Relaxed structures: Ag9InSn2

In Ag9InSn2, every Ag atom was replaced by Ni, Cu or Au. Each began in the structure of Ag9InSn2, and the atoms and the lattice relaxed within its symmetry.

Ag9InSn2 (P-6m2), relaxed in PBEsol (VASP):
{"group": "P-6m2", "cell": {"a": 3.035, "c": 27.927}, "sites": [["Ag", "1b", 0, 0, 0.5], ["Ag", "2g", 0, 0, 0.1648], ["Ag", "2i", "2/3", "1/3", 0.0847], ["Ag", "2i", "2/3", "1/3", 0.2447], ["Ag", "2i", "2/3", "1/3", 0.4202], ["In", "1a", 0, 0, 0], ["Sn", "2g", 0, 0, 0.3322]]}

Ag9InSn2 (P-6m2), relaxed in AM05 (SIESTA):
{"group": "P-6m2", "cell": {"a": 3.028, "c": 28.12}, "sites": [["Ag", "1b", 0, 0, 0.5], ["Ag", "2g", 0, 0, 0.165], ["Ag", "2i", "2/3", "1/3", 0.0851], ["Ag", "2i", "2/3", "1/3", 0.2447], ["Ag", "2i", "2/3", "1/3", 0.4204], ["In", "1a", 0, 0, 0], ["Sn", "2g", 0, 0, 0.3324]]}

Ni9InSn2 (P-6m2), spin-polarized, unstable to distortion according to a learned potential, relaxed in AM05 (SIESTA):
{"group": "P-6m2", "cell": {"a": 2.849, "c": 22.877}, "sites": [["In", "1a", 0, 0, 0], ["Ni", "1b", 0, 0, 0.5], ["Ni", "2g", 0, 0, 0.1681], ["Ni", "2i", "2/3", "1/3", 0.0913], ["Ni", "2i", "2/3", "1/3", 0.2458], ["Ni", "2i", "2/3", "1/3", 0.4224], ["Sn", "2g", 0, 0, 0.3341]]}

Cu9InSn2 (P-6m2), unstable to distortion according to a learned potential, relaxed in AM05 (SIESTA):
{"group": "P-6m2", "cell": {"a": 2.888, "c": 24.406}, "sites": [["Cu", "1b", 0, 0, 0.5], ["Cu", "2g", 0, 0, 0.1653], ["Cu", "2i", "2/3", "1/3", 0.0899], ["Cu", "2i", "2/3", "1/3", 0.2407], ["Cu", "2i", "2/3", "1/3", 0.4247], ["In", "1a", 0, 0, 0], ["Sn", "2g", 0, 0, 0.3327]]}

Cu9InSn2 (P-6m2), held on the lattice of Ag9InSn2, relaxed in PBEsol (VASP):
{"group": "P-6m2", "cell": {"a": 3.035, "c": 27.927}, "sites": [["Cu", "1b", 0, 0, 0.5], ["Cu", "2g", 0, 0, 0.1384], ["Cu", "2i", "2/3", "1/3", 0.0756], ["Cu", "2i", "2/3", "1/3", 0.1987], ["Cu", "2i", "2/3", "1/3", 0.4375], ["In", "1a", 0, 0, 0], ["Sn", "2g", 0, 0, 0.3598]]}

Cu9InSn2 (P-6m2), held on the lattice of Ag9InSn2, relaxed in AM05 (SIESTA):
{"group": "P-6m2", "cell": {"a": 3.028, "c": 28.12}, "sites": [["Cu", "1b", 0, 0, 0.5], ["Cu", "2g", 0, 0, 0.1386], ["Cu", "2i", "2/3", "1/3", 0.0759], ["Cu", "2i", "2/3", "1/3", 0.1994], ["Cu", "2i", "2/3", "1/3", 0.4376], ["In", "1a", 0, 0, 0], ["Sn", "2g", 0, 0, 0.3592]]}
